Computed properties of La2RuScO6 (Fm-3m)

This crystal was modelled from La2FeAlO6 (Fm-3m; itself made from LaAlO3 by substitution) by replacing Fe by Ru, then replacing Al by Sc.

How was it computed?
Structure relaxed by LDA in the program VASP. Relaxed separately: the machine-learned potential SevenNet-l3i5.

Computing times, on virtual CPUs of a shared server
Method | k-points | One run
LDA (VASP) | 7×7×7 | 4 min on 1 CPU
SevenNet-l3i5 | n/a | under 1 s on 1 CPU
One run is the wall time to compute the 10-atom cell from scratch, at fixed geometry with those k-points, plus any analysis of its bands, orbitals and charges, which differs between methods.

A machine-learned potential finds that this structure, once disturbed, distorts and gains at least 107 meV per atom. The density of states is a broadened average over interpolated bands, and can be 20% or more from the value at the Fermi level itself. LDA often misses the gap of magnetic compounds like this one. The spins were started parallel, and another order may lie lower.

Where are the atoms?
data_La2RuScO6
_symmetry_space_group_name_H-M 'Fm-3m'
_symmetry_Int_Tables_number 225
_cell_length_a 7.867
_cell_length_b 7.867
_cell_length_c 7.867
_cell_angle_alpha 90
_cell_angle_beta 90
_cell_angle_gamma 90
loop_
_atom_site_label
_atom_site_fract_x
_atom_site_fract_y
_atom_site_fract_z
O1 0 0 0.2471
Sc1 0 0 0.5
Ru1 0 0 0
La1 0.25 0.25 0.25

What does the calculation predict?
Property | Method and value
Formation energy (eV/atom) | LDA gives −3.137, SevenNet-l3i5 gives −2.677
Spin moment per atom (μB) | LDA gives 0.03
Volume per atom (Å³) | LDA gives 12.17, SevenNet-l3i5 gives 13.15
Density of states at E_F (states/eV per atom) | LDA gives 0.43

It has no band gap in LDA, and the states at the Fermi level are mainly Ru d.

What is known of its stability?
At 0 K, SevenNet-l3i5 finds it unstable, with imaginary vibration at the zone centre (down to 239i cm⁻¹).